Relaxed structures: Zr4V3CrGe4

Hydrostatic pressure was applied to Zr4V3CrGe4. The atoms and the lattice relaxed at each pressure.

Zr4V3CrGe4 (C2/m), relaxed in optPBE-vdW (VASP):
{"group": "C2/m", "cell": {"a": 5.3, "b": 14.472, "c": 5.3, "beta": 90.47}, "sites": [["Cr", "2b", 0, 0.5, 0], ["Ge", "8j", 0.2482, 0.3732, 0.2489], ["V", "2a", 0, 0, 0], ["V", "2c", 0, 0, 0.5], ["V", "2d", 0, 0.5, 0.5], ["Zr", "8j", 0.2496, 0.1754, 0.2497]]}

Zr4V3CrGe4 (C2/m), relaxed in HSE06 (our DFT code):
{"group": "C2/m", "cell": {"a": 5.25, "b": 14.358, "c": 5.25, "beta": 90.27}, "sites": [["Cr", "2b", 0, 0.5, 0], ["Ge", "8j", 0.2497, 0.3738, 0.2503], ["V", "2a", 0, 0, 0], ["V", "2c", 0, 0, 0.5], ["V", "2d", 0, 0.5, 0.5], ["Zr", "8j", 0.2493, 0.3244, 0.7514]]}

Zr4V3CrGe4 (C2/m), relaxed in HISS (our DFT code):
{"group": "C2/m", "cell": {"a": 5.236, "b": 14.337, "c": 5.235, "beta": 90.13}, "sites": [["Cr", "2b", 0, 0.5, 0], ["Ge", "8j", 0.249, 0.126, 0.7485], ["V", "2a", 0, 0, 0], ["V", "2c", 0, 0, 0.5], ["V", "2d", 0, 0.5, 0.5], ["Zr", "8j", 0.2489, 0.3239, 0.7519]]}

Zr4V3CrGe4 (C2/m), at 5 GPa, relaxed in r2SCAN (our DFT code):
{"group": "C2/m", "cell": {"a": 5.219, "b": 14.268, "c": 5.22, "beta": 90.41}, "sites": [["Cr", "2c", 0, 0, 0.5], ["Ge", "8j", 0.2484, 0.1264, 0.7491], ["V", "2a", 0, 0, 0], ["V", "2b", 0, 0.5, 0], ["V", "2d", 0, 0.5, 0.5], ["Zr", "8j", 0.2498, 0.3244, 0.7495]]}

Zr4V3CrGe4 (C2/m), at 5 GPa, relaxed in PBEsol (our DFT code):
{"group": "C2/m", "cell": {"a": 5.172, "b": 14.18, "c": 5.173, "beta": 90.67}, "sites": [["Cr", "2c", 0, 0, 0.5], ["Ge", "8j", 0.2478, 0.1265, 0.7485], ["V", "2a", 0, 0, 0], ["V", "2b", 0, 0.5, 0], ["V", "2d", 0, 0.5, 0.5], ["Zr", "8j", 0.2492, 0.3238, 0.75]]}

Zr4V3CrGe4 (C2/m), at 5 GPa, relaxed in optPBE-vdW (VASP):
{"group": "C2/m", "cell": {"a": 5.241, "b": 14.336, "c": 5.242, "beta": 90.52}, "sites": [["Cr", "2c", 0, 0, 0.5], ["Ge", "8j", 0.2481, 0.127, 0.7488], ["V", "2a", 0, 0, 0], ["V", "2b", 0, 0.5, 0], ["V", "2d", 0, 0.5, 0.5], ["Zr", "8j", 0.2495, 0.324, 0.7498]]}

Zr4V3CrGe4 (C2/m), at 5 GPa, relaxed in r2SCAN+rVV10 (our DFT code):
{"group": "C2/m", "cell": {"a": 5.205, "b": 14.239, "c": 5.206, "beta": 90.43}, "sites": [["Cr", "2c", 0, 0, 0.5], ["Ge", "8j", 0.2484, 0.1265, 0.749], ["V", "2a", 0, 0, 0], ["V", "2b", 0, 0.5, 0], ["V", "2d", 0, 0.5, 0.5], ["Zr", "8j", 0.2497, 0.3243, 0.7496]]}

Zr4V3CrGe4 (C2/m), at 5 GPa, relaxed in HSE06 (our DFT code):
{"group": "C2/m", "cell": {"a": 5.198, "b": 14.235, "c": 5.198, "beta": 90.34}, "sites": [["Cr", "2c", 0, 0, 0.5], ["Ge", "8j", 0.2495, 0.1264, 0.7501], ["V", "2a", 0, 0, 0], ["V", "2b", 0, 0.5, 0], ["V", "2d", 0, 0.5, 0.5], ["Zr", "8j", 0.2495, 0.176, 0.2512]]}

Zr4V3CrGe4 (C2/m), at 5 GPa, relaxed in HISS (our DFT code):
{"group": "C2/m", "cell": {"a": 5.185, "b": 14.221, "c": 5.184, "beta": 90.16}, "sites": [["Cr", "2c", 0, 0, 0.5], ["Ge", "8j", 0.2492, 0.3739, 0.2488], ["V", "2a", 0, 0, 0], ["V", "2b", 0, 0.5, 0], ["V", "2d", 0, 0.5, 0.5], ["Zr", "8j", 0.2489, 0.1765, 0.2517]]}

Zr4V3CrGe4 (C2/m), at 10 GPa, relaxed in r2SCAN (our DFT code):
{"group": "C2/m", "cell": {"a": 5.171, "b": 14.157, "c": 5.171, "beta": 90.46}, "sites": [["Cr", "2c", 0, 0, 0.5], ["Ge", "8j", 0.2483, 0.1266, 0.749], ["V", "2a", 0, 0, 0], ["V", "2b", 0, 0.5, 0], ["V", "2d", 0, 0.5, 0.5], ["Zr", "8j", 0.2497, 0.324, 0.7497]]}

Zr4V3CrGe4 (C2/m), at 10 GPa, relaxed in PBEsol (our DFT code):
{"group": "C2/m", "cell": {"a": 5.125, "b": 14.072, "c": 5.126, "beta": 90.73}, "sites": [["Cr", "2c", 0, 0, 0.5], ["Ge", "8j", 0.2477, 0.1267, 0.7484], ["V", "2a", 0, 0, 0], ["V", "2b", 0, 0.5, 0], ["V", "2d", 0, 0.5, 0.5], ["Zr", "8j", 0.2491, 0.3234, 0.7501]]}

Zr4V3CrGe4 (C2/m), at 10 GPa, relaxed in optPBE-vdW (VASP):
{"group": "C2/m", "cell": {"a": 5.19, "b": 14.219, "c": 5.19, "beta": 90.58}, "sites": [["Cr", "2b", 0, 0.5, 0], ["Ge", "8j", 0.248, 0.3729, 0.2487], ["V", "2a", 0, 0, 0], ["V", "2c", 0, 0, 0.5], ["V", "2d", 0, 0.5, 0.5], ["Zr", "8j", 0.2493, 0.1764, 0.25]]}

Zr4V3CrGe4 (C2/m), at 10 GPa, relaxed in r2SCAN+rVV10 (our DFT code):
{"group": "C2/m", "cell": {"a": 5.158, "b": 14.129, "c": 5.158, "beta": 90.47}, "sites": [["Cr", "2c", 0, 0, 0.5], ["Ge", "8j", 0.2482, 0.1266, 0.7489], ["V", "2a", 0, 0, 0], ["V", "2b", 0, 0.5, 0], ["V", "2d", 0, 0.5, 0.5], ["Zr", "8j", 0.2496, 0.3239, 0.7497]]}

Zr4V3CrGe4 (C2/m), at 10 GPa, relaxed in HSE06 (our DFT code):
{"group": "C2/m", "cell": {"a": 5.151, "b": 14.126, "c": 5.151, "beta": 90.41}, "sites": [["Cr", "2b", 0, 0.5, 0], ["Ge", "8j", 0.2492, 0.3735, 0.2499], ["V", "2a", 0, 0, 0], ["V", "2c", 0, 0, 0.5], ["V", "2d", 0, 0.5, 0.5], ["Zr", "8j", 0.2497, 0.3236, 0.751]]}

Zr4V3CrGe4 (C2/m), at 10 GPa, relaxed in HISS (our DFT code):
{"group": "C2/m", "cell": {"a": 5.141, "b": 14.114, "c": 5.14, "beta": 90.21}, "sites": [["Cr", "2c", 0, 0, 0.5], ["Ge", "8j", 0.2496, 0.3738, 0.2491], ["V", "2a", 0, 0, 0], ["V", "2b", 0, 0.5, 0], ["V", "2d", 0, 0.5, 0.5], ["Zr", "8j", 0.2491, 0.1768, 0.2515]]}

Zr4V3CrGe4 (C2/m), at 15 GPa, relaxed in r2SCAN (our DFT code):
{"group": "C2/m", "cell": {"a": 5.127, "b": 14.058, "c": 5.127, "beta": 90.5}, "sites": [["Cr", "2c", 0, 0, 0.5], ["Ge", "8j", 0.2482, 0.1267, 0.7488], ["V", "2a", 0, 0, 0], ["V", "2b", 0, 0.5, 0], ["V", "2d", 0, 0.5, 0.5], ["Zr", "8j", 0.2496, 0.3236, 0.7498]]}

Zr4V3CrGe4 (C2/m), at 15 GPa, relaxed in PBEsol (our DFT code):
{"group": "C2/m", "cell": {"a": 5.083, "b": 13.977, "c": 5.083, "beta": 90.79}, "sites": [["Cr", "2b", 0, 0.5, 0], ["Ge", "8j", 0.2476, 0.3732, 0.2483], ["V", "2a", 0, 0, 0], ["V", "2c", 0, 0, 0.5], ["V", "2d", 0, 0.5, 0.5], ["Zr", "8j", 0.249, 0.1769, 0.2502]]}

Zr4V3CrGe4 (C2/m), at 15 GPa, relaxed in optPBE-vdW (VASP):
{"group": "C2/m", "cell": {"a": 5.144, "b": 14.114, "c": 5.144, "beta": 90.62}, "sites": [["Cr", "2b", 0, 0.5, 0], ["Ge", "8j", 0.2479, 0.3728, 0.2485], ["V", "2a", 0, 0, 0], ["V", "2c", 0, 0, 0.5], ["V", "2d", 0, 0.5, 0.5], ["Zr", "8j", 0.2492, 0.1768, 0.2501]]}

Zr4V3CrGe4 (C2/m), at 15 GPa, relaxed in r2SCAN+rVV10 (our DFT code):
{"group": "C2/m", "cell": {"a": 5.115, "b": 14.032, "c": 5.116, "beta": 90.53}, "sites": [["Cr", "2b", 0, 0.5, 0], ["Ge", "8j", 0.2481, 0.3732, 0.2488], ["V", "2a", 0, 0, 0], ["V", "2c", 0, 0, 0.5], ["V", "2d", 0, 0.5, 0.5], ["Zr", "8j", 0.2495, 0.1765, 0.2498]]}

Zr4V3CrGe4 (C2/m), at 15 GPa, relaxed in HSE06 (our DFT code):
{"group": "C2/m", "cell": {"a": 5.109, "b": 14.029, "c": 5.109, "beta": 90.49}, "sites": [["Cr", "2b", 0, 0.5, 0], ["Ge", "8j", 0.2491, 0.3733, 0.2497], ["V", "2a", 0, 0, 0], ["V", "2c", 0, 0, 0.5], ["V", "2d", 0, 0.5, 0.5], ["Zr", "8j", 0.2498, 0.3233, 0.7508]]}

Zr4V3CrGe4 (C2/m), at 15 GPa, relaxed in HISS (our DFT code):
{"group": "C2/m", "cell": {"a": 5.1, "b": 14.021, "c": 5.099, "beta": 90.28}, "sites": [["Cr", "2c", 0, 0, 0.5], ["Ge", "8j", 0.2498, 0.3736, 0.2493], ["V", "2a", 0, 0, 0], ["V", "2b", 0, 0.5, 0], ["V", "2d", 0, 0.5, 0.5], ["Zr", "8j", 0.2493, 0.177, 0.2514]]}
